Relaxed structures: PdNi

Biaxial strain was applied to PdNi in the (0001) plane. Positive strain is tensile. Indices refer to the conventional cell of the ordered crystal (R-3m). On the cubic axes of the simpler crystal in which Ni and Pd aren't told apart, (0001) is of the type {111}. The atoms and the rest of the lattice relaxed, so that the only stress is the imposed one.

PdNi (R-3m), -2% biaxial strain in the (0001) plane, spin-polarized, relaxed in PBEsol (GPAW):
{"group": "R-3m", "cell": {"a": 2.603, "c": 12.711}, "sites": [["Ni", "3b", 0, 0, 0.5], ["Pd", "3a", 0, 0, 0]]}

PdNi (R-3m), -1% biaxial strain in the (0001) plane, spin-polarized, relaxed in PBEsol (GPAW):
{"group": "R-3m", "cell": {"a": 2.629, "c": 12.613}, "sites": [["Ni", "3b", 0, 0, 0.5], ["Pd", "3a", 0, 0, 0]]}

PdNi (R-3m), +1% biaxial strain in the (0001) plane, spin-polarized, relaxed in PBEsol (GPAW):
{"group": "R-3m", "cell": {"a": 2.682, "c": 12.428}, "sites": [["Ni", "3b", 0, 0, 0.5], ["Pd", "3a", 0, 0, 0]]}

PdNi (R-3m), +2% biaxial strain in the (0001) plane, spin-polarized, relaxed in PBEsol (GPAW):
{"group": "R-3m", "cell": {"a": 2.709, "c": 12.339}, "sites": [["Ni", "3b", 0, 0, 0.5], ["Pd", "3a", 0, 0, 0]]}

PdNi (R-3m), +2% biaxial strain in the (0001) plane, other dimensions held, spin-polarized, relaxed in PBEsol (GPAW):
{"group": "R-3m", "cell": {"a": 2.709, "c": 12.519}, "sites": [["Ni", "3b", 0, 0, 0.5], ["Pd", "3a", 0, 0, 0]]}
